MnCu7Bi4 (Amm2)

This crystal was derived from MnCu7Sb4 (Amm2; itself made from Cu2Sb by substitution) by replacing Sb by Bi.

How was it computed?
We optimised the atoms and lattice with plane-wave PBE in VASP, keeping the symmetry. For comparison we relaxed it with the machine-learned potential SevenNet-l3i5.

Computing times, on virtual CPUs of a shared server
Method | k-points | One run
PBE (VASP) | 8×5×5 | 3.4 min on 12 CPUs
SCAN (VASP) | 8×5×5 | 13 min on 16 CPUs
SevenNet-l3i5 | n/a | 1.3 s on 1 CPU
One run is the wall time to compute the 12-atom cell from scratch, at fixed geometry with those k-points, plus any analysis of its bands, orbitals and charges, which differs between methods.

The density of states is a broadened average over interpolated bands, and can be 20% or more from the value at the Fermi level itself. The formation energy's elemental references include antiferromagnetic fcc Mn. The spins were started parallel, and another order may lie lower.

Where are the atoms?
The crystal is orthorhombic (Amm2). Its primitive cell in extended XYZ format, in Å:
12
Lattice="0 4.1163 0 6.544 0 4.0917 6.544 0 -4.0917" pbc="T T T"
Mn 9.818 2.058 0
Cu 9.809 0 -2.048
Cu 3.287 2.058 0
Cu 8.269 2.058 -2.073
Cu 11.363 0 0
Cu 9.809 0 2.048
Cu 8.269 2.058 2.073
Cu 4.814 0 0
Bi 5.316 2.058 -2.062
Bi 1.225 0 0
Bi 5.316 2.058 2.062
Bi 7.776 0 0

What is known of its stability?
At 0 K, SevenNet-l3i5 finds no imaginary vibration in a supercell of 24 atoms. In PBE it is unstable against its elements.

What does the calculation predict?
Formation energy (eV/atom): PBE gives 0.124, SevenNet-l3i5 gives 0.118
Spin moment per atom (μB): PBE gives 0.28
Volume per atom (Å³): PBE gives 18.37, SevenNet-l3i5 gives 18.35
Bulk modulus (GPa): SevenNet-l3i5 gives 78
Density of states within 0.4 eV of E_F (states/eV per atom): PBE gives 0.42

It has no band gap in PBE, and the states at the Fermi level are mainly Cu d, Bi p and Mn d.